Relaxed structures: Ba3SeTe2

In Ba3SeTe2, every Ba atom was replaced by Ca or Sr. Each began in the structure of Ba3SeTe2, and the atoms and the lattice relaxed within its symmetry.

Ba3SeTe2 (P-3m1), relaxed in r2SCAN (VASP):
{"group": "P-3m1", "cell": {"a": 4.889, "c": 12.01}, "sites": [["Ba", "1a", 0, 0, 0], ["Ba", "2d", "1/3", "2/3", 0.3462], ["Se", "1b", 0, 0, 0.5], ["Te", "2d", "1/3", "2/3", 0.827]]}

Ba3SeTe2 (P-3m1), relaxed in MS2 (GPAW):
{"group": "P-3m1", "cell": {"a": 4.879, "c": 11.99}, "sites": [["Ba", "1a", 0, 0, 0], ["Ba", "2d", "1/3", "2/3", 0.346], ["Se", "1b", 0, 0, 0.5], ["Te", "2d", "1/3", "2/3", 0.8271]]}

Ba3SeTe2 (P-3m1), relaxed in MS0 (VASP):
{"group": "P-3m1", "cell": {"a": 4.897, "c": 12.034}, "sites": [["Ba", "1a", 0, 0, 0], ["Ba", "2d", "1/3", "2/3", 0.3461], ["Se", "1b", 0, 0, 0.5], ["Te", "2d", "1/3", "2/3", 0.827]]}

Ca3SeTe2 (P-3m1), relaxed in MS0 (VASP):
{"group": "P-3m1", "cell": {"a": 4.429, "c": 10.89}, "sites": [["Ca", "1a", 0, 0, 0], ["Ca", "2d", "1/3", "2/3", 0.3471], ["Se", "1b", 0, 0, 0.5], ["Te", "2d", "1/3", "2/3", 0.8267]]}

Sr3SeTe2 (P-3m1), relaxed in MS2 (GPAW):
{"group": "P-3m1", "cell": {"a": 4.624, "c": 11.367}, "sites": [["Se", "1b", 0, 0, 0.5], ["Sr", "1a", 0, 0, 0], ["Sr", "2d", "1/3", "2/3", 0.3466], ["Te", "2d", "1/3", "2/3", 0.8269]]}

Sr3SeTe2 (P-3m1), relaxed in MS0 (VASP):
{"group": "P-3m1", "cell": {"a": 4.655, "c": 11.443}, "sites": [["Se", "1b", 0, 0, 0.5], ["Sr", "1a", 0, 0, 0], ["Sr", "2d", "1/3", "2/3", 0.3465], ["Te", "2d", "1/3", "2/3", 0.8269]]}

Sr3SeTe2 (P-3m1), held on the lattice of Ba3SeTe2, relaxed in r2SCAN (VASP):
{"group": "P-3m1", "cell": {"a": 4.889, "c": 12.01}, "sites": [["Se", "1b", 0, 0, 0.5], ["Sr", "1a", 0, 0, 0], ["Sr", "2d", "1/3", "2/3", 0.3452], ["Te", "2d", "1/3", "2/3", 0.8274]]}

Sr3SeTe2 (P-3m1), held on the lattice of Ba3SeTe2, relaxed in PBEsol (Quantum ESPRESSO):
{"group": "P-3m1", "cell": {"a": 4.815, "c": 11.833}, "sites": [["Se", "1b", 0, 0, 0.5], ["Sr", "1a", 0, 0, 0], ["Sr", "2d", "1/3", "2/3", 0.3454], ["Te", "2d", "1/3", "2/3", 0.8274]]}

Sr3SeTe2 (P-3m1), held on the lattice of Ba3SeTe2, relaxed in MS0 (VASP):
{"group": "P-3m1", "cell": {"a": 4.897, "c": 12.034}, "sites": [["Se", "1b", 0, 0, 0.5], ["Sr", "1a", 0, 0, 0], ["Sr", "2d", "1/3", "2/3", 0.3452], ["Te", "2d", "1/3", "2/3", 0.8274]]}
